Relaxed structures: Zn4SSe2Te

In Zn4SSe2Te, one Te atom in 4 was replaced by As or I. All runs used one cell of 32 atoms, in which the atoms and the lattice relaxed.

Zn4SSe2Te (Pmm2), relaxed in PBEsol (VASP):
{"group": "Pmm2", "cell": {"a": 4.025, "b": 4.028, "c": 11.308}, "sites": [["S", "1c", 0.5, 0, 0.6147], ["Se", "1b", 0, 0.5, 0.3817], ["Se", "1c", 0.5, 0, 0.1351], ["Te", "1b", 0, 0.5, 0.8686], ["Zn", "1a", 0, 0, 0.0114], ["Zn", "1a", 0, 0, 0.5046], ["Zn", "1d", 0.5, 0.5, 0.2587], ["Zn", "1d", 0.5, 0.5, 0.7252]]}

As substituting for Te in Zn4SSe2Te (Pmm2), 1 in 4, spin-polarized, relaxed in PBEsol (VASP):
{"group": "Fmm2", "cell": {"a": 7.889, "b": 15.954, "c": 22.876}, "sites": [["As", "4a", 0, 0, 0.8182], ["S", "16e", 0.2483, 0.1248, 0.942], ["Se", "4a", 0, 0, 0.0593], ["Se", "4a", 0, 0, 0.5595], ["Se", "8c", 0, 0.2492, 0.0596], ["Se", "16e", 0.2488, 0.1238, 0.6836], ["Te", "4a", 0, 0, 0.3148], ["Te", "8c", 0, 0.249, 0.8162], ["Zn", "8b", 0.25, 0.25, 0.2436], ["Zn", "8b", 0.25, 0.25, 0.4968], ["Zn", "8c", 0, 0.1173, 0.8833], ["Zn", "8c", 0, 0.124, 0.1212], ["Zn", "8c", 0, 0.125, 0.3879], ["Zn", "8c", 0, 0.1256, 0.6203], ["Zn", "8d", 0.2273, 0, 0.747], ["Zn", "8d", 0.2494, 0, 0.497]]}

I substituting for Te in Zn4SSe2Te (Pmm2), 1 in 4, relaxed in PBEsol (VASP):
{"group": "Fmm2", "cell": {"a": 8.134, "b": 16.037, "c": 22.804}, "sites": [["I", "4a", 0, 0, 0.8142], ["S", "16e", 0.2474, 0.1245, 0.4426], ["Se", "4a", 0, 0, 0.0589], ["Se", "4a", 0, 0, 0.559], ["Se", "8c", 0, 0.25, 0.0586], ["Se", "16e", 0.2496, 0.1264, 0.6814], ["Te", "4a", 0, 0, 0.3164], ["Te", "8c", 0, 0.2479, 0.8151], ["Zn", "8b", 0.25, 0.25, 0.2449], ["Zn", "8b", 0.25, 0.25, 0.4981], ["Zn", "8c", 0, 0.1249, 0.6202], ["Zn", "8c", 0, 0.1253, 0.1203], ["Zn", "8c", 0, 0.1273, 0.3881], ["Zn", "8c", 0, 0.1321, 0.8944], ["Zn", "8d", 0.2332, 0, 0.2393], ["Zn", "8d", 0.2497, 0, 0.4985]]}
